Relaxed structures: GaAl2PAs2

One point defect at a time was put into GaAl2PAs2: As-on-Al antisite (next to 3 As and 1 P); Al-on-Ga antisite; As vacancy (next to 3 Al and 1 Ga). The perfect cell has 24 atoms. Its lattice was held, and the atoms relaxed.

A neutral As-on-Al antisite (next to 3 As and 1 P) in GaAl2PAs2 (P3m1), 24-atom cell, relaxed in PBEsol (VASP):
{"group": "P3m1", "cell": {"a": 7.927, "c": 9.698}, "sites": [["Al", "1c", "2/3", "1/3", 0.6576], ["Al", "3d", 0.0053, 0.5026, 0.3433], ["Al", "3d", 0.167, 0.334, 0.6606], ["As", "1a", 0, 0, 0.3365], ["As", "1b", "1/3", "2/3", 0.2514], ["As", "1c", "2/3", "1/3", 0.9098], ["As", "3d", 0.1666, 0.3332, 0.9139], ["As", "3d", 0.3511, 0.1755, 0.2501], ["Ga", "1b", "1/3", "2/3", 0.9996], ["Ga", "3d", 0.3349, 0.1674, 0.9976], ["P", "1a", 0, 0, 0.5906], ["P", "3d", 0.0007, 0.5004, 0.586]]}

A neutral Al-on-Ga antisite in GaAl2PAs2 (P3m1), 24-atom cell, relaxed in PBEsol (VASP):
{"group": "P3m1", "cell": {"a": 7.927, "c": 9.698}, "sites": [["Al", "1a", 0, 0, 0.0009], ["Al", "1b", "1/3", "2/3", 0.6602], ["Al", "1c", "2/3", "1/3", 0.339], ["Al", "3d", 0.1668, 0.3335, 0.3396], ["Al", "3d", 0.3337, 0.1668, 0.6601], ["As", "1a", 0, 0, 0.2533], ["As", "1b", "1/3", "2/3", 0.9135], ["As", "3d", 0, 0.5, 0.2525], ["As", "3d", 0.3332, 0.1666, 0.9133], ["Ga", "3d", 0.5001, 0.0002, 0], ["P", "1c", "2/3", "1/3", 0.5836], ["P", "3d", 0.1667, 0.3335, 0.5843]]}

A neutral As vacancy (next to 3 Al and 1 Ga) in GaAl2PAs2 (P3m1), 24-atom cell, spin-polarized, relaxed in PBEsol (VASP):
{"group": "P3m1", "cell": {"a": 7.927, "c": 9.698}, "sites": [["Al", "1b", "1/3", "2/3", 0.6504], ["Al", "1c", "2/3", "1/3", 0.3448], ["Al", "3d", 0.1635, 0.3271, 0.328], ["Al", "3d", 0.3277, 0.1638, 0.6649], ["As", "1b", "1/3", "2/3", 0.9081], ["As", "3d", 0.3151, 0.1575, 0.9219], ["As", "3d", 0.5019, 0.0038, 0.2469], ["Ga", "1a", 0, 0, 0.0639], ["Ga", "3d", 0.5027, 0.0054, 0.9918], ["P", "1c", "2/3", "1/3", 0.5933], ["P", "3d", 0.1643, 0.3285, 0.5755]]}
